Relaxed structures: ZnIn2S2Se2

In ZnIn2S2Se2, a fraction x of the Se atoms was replaced by Te. Every composition used one cell of 7 atoms with 2 of these sites, and the atoms and the lattice relaxed.

ZnIn2S2Se2 (P1), relaxed in SCAN+rVV10 (VASP):
7
Lattice="5.5571 0.0042 -0.0072 0.0013 5.5886 -0.0186 -2.7752 -2.7006 5.6738" pbc="T T T"
In 2.777 2.707 -0.008
Zn 5.549 5.59 -0.025
S 1.245 1.375 1.414
Se 4.376 4.071 1.502
In 2.726 -0.011 2.835
Se -1.307 1.624 4.139
S 1.354 -1.514 4.246

ZnIn2S2TeSe (P1), relaxed in r2SCAN (our DFT code):
7
Lattice="5.679 -0.056 0.0488 -0.0593 5.8123 0.0367 -2.7503 -2.722 5.8079" pbc="T T T"
Zn 5.647 -0.021 0.07
In 2.831 2.756 0.089
S 1.302 1.342 1.465
Se 4.366 4.242 1.602
In 2.774 -0.064 2.918
Te -1.254 1.785 4.212
S 1.472 -1.497 4.489

ZnIn2S2TeSe (P1), relaxed in SCAN+rVV10 (VASP):
7
Lattice="5.6136 -0.052 0.0436 -0.055 5.7617 0.0325 -2.7252 -2.704 5.7605" pbc="T T T"
Zn 5.588 -0.026 0.073
In 2.797 2.741 0.077
S 1.265 1.355 1.464
Se 4.342 4.188 1.597
In 2.738 -0.067 2.889
Te -1.231 1.788 4.157
S 1.432 -1.509 4.434

ZnIn2S2Te2 (P1), relaxed in PBEsol (our DFT code):
7
Lattice="5.6292 0.0049 -0.0012 0.002 5.9057 0.0665 -2.8054 -2.767 5.8799" pbc="T T T"
In 2.809 2.782 0.085
S 1.238 1.408 1.446
Te 4.504 4.3 1.694
In 2.671 0.024 2.965
Te -1.261 1.813 4.271
S 1.358 -1.479 4.478
Zn 2.828 -2.675 5.832
